Crystal record: Ca2PbBr6 (P-31m)

The starting structure is a calculated one, made by putting other elements into a structure from the Materials Project or the Crystallography Open Database and relaxing it with the learned potential PET-OMat.

Method
Our DFT code relaxed the cell in HSE06, with our DFT code's soft PAW datasets, plane waves to 420 eV, Gaussian smearing of 0.02 eV. That geometry also served for G0W0@r2SCAN (VASP). A copy was also relaxed with r2SCAN (our DFT code).

Computing times, on virtual CPUs of a shared Intel Xeon server
Method | k-points | One run
HSE06 (our DFT code) | 4×4×4 | 2.1 min on 2 CPUs
HSE06 (VASP) | 3×3×3 | not given
r2SCAN (our DFT code) | 4×4×4 | 88 s on 1 CPU
r2SCAN+rVV10 (our DFT code) | 4×4×4 | 77 s on 1 CPU
G0W0@r2SCAN (VASP) | 4×4×4 | not given
One run is the wall time to compute the 9-atom cell from scratch, at fixed geometry with those k-points, plus any analysis of its bands, orbitals and charges, which differs between methods. Semilocal runs correct the energies, forces and stresses of HSE06 (VASP) for a coarse k-mesh, and a single run's time leaves them out.

The G0W0@r2SCAN gap is rough, as its basis and k-mesh aren't fully converged. Spin-orbit coupling is left out of the properties listed below, though the crystal holds Pb. The formation energy's elemental references include the Br2 molecule.

Structure
The crystal is trigonal, P-31m (No. 162), with a = 7.397 Å, c = 6.585 Å. Its sites are Ca 2c (1/3, 2/3, 0); Br 6k (0, 0.3465, 0.244); Pb 1b (0, 0, 1/2). Ca has 6 Br at 2.90 Å; Pb has 6 Br at 3.07 Å.

Properties
Property | HSE06 | G0W0@r2SCAN | r2SCAN
Band gap (eV) | 4.54 | 5.43 | 4.09
Formation energy (eV/atom) | −1.857 | n/a | −2.006
Volume per atom (Å³) | 34.67 | n/a | 34.18
Harmonic-mean electron mass (m_e) | n/a | n/a | 0.734
Harmonic-mean hole mass (m_e) | n/a | n/a | 0.71

In HSE06 the gap is indirect.

Stability
At 0 K, PBEsol in our DFT code finds no imaginary vibration at the zone centre, though the machine-learned potential PET-OMat-S+D3(BJ) finds a vibration that is very soft or unstable.